Sc3Cu2Zn3 (P-62m)

This crystal was derived from Sc3Pd2Zn3 (P-62m) by replacing Pd by Cu.

We optimised the atoms and lattice with plane-wave r2SCAN in our DFT code, keeping the symmetry. For comparison we relaxed it with the hybrid HSE06 (our DFT code), PBEsol (our DFT code) and the machine-learned potential PET-OMAD-S.

Computing times, on virtual CPUs of a shared AMD EPYC server
Method | k-points | One run
r2SCAN (our DFT code) | 6×6×10 | 76 s on 1 CPU
r2SCAN (GPAW) | 6×6×10 | not given
PBEsol (our DFT code) | 6×6×10 | 46 s on 1 CPU
r2SCAN+SOC (our DFT code) | 6×6×10 | 2.9 min on 2 CPUs
TM (VASP) | 6×6×10 | not given
HSE06 (our DFT code) | 5×5×8 | 94 s on 4 CPUs
HSE12s (our DFT code) | 5×5×8 | 1.8 min on 4 CPUs
PET-OMAD-S | n/a | under 1 s on 1 CPU
One run is the wall time to compute the 8-atom cell from scratch, at fixed geometry with those k-points, plus any analysis of its bands, orbitals and charges, which differs between methods.

HSE06 tends to make a metal's bands too wide and its moments too large, so a GGA is often nearer to measurement. The density of states is a broadened average over interpolated bands, and can be 20% or more from the value at the Fermi level itself.

The crystal is hexagonal (P-62m). Its primitive cell in POSCAR format:
Sc3Cu2Zn3
1.0
6.7278 0 0
-3.3639 5.8264 0
0 0 3.4983
Sc Zn Cu
3 3 2
Direct
0.4044 0 0
0.5956 0.5956 0
0 0.4044 0
0.7673 0 0.5
0.2327 0.2327 0.5
0 0.7673 0.5
0.3333 0.6667 0.5
0.6667 0.3333 0.5

At 0 K, PBEsol finds an imaginary vibration in a supercell of 128 atoms, which may only come from too few k-points.

Property | r2SCAN | HSE06 | PBEsol | PET-OMAD-S
Formation energy (eV/atom) | −0.299 | −0.274 | −0.278 | −0.287
Volume per atom (Å³) | 17.14 | 17.68 | 16.73 | 16.71
Bulk modulus (GPa) | n/a | n/a | 90 | 85
Density of states at E_F (states/eV per atom) | 0.77 | 0.65 | 0.85 | n/a
Highest phonon at Γ (cm⁻¹) | n/a | n/a | 235 | 238

It has no band gap in r2SCAN. It has none in HSE06 or HSE12s either.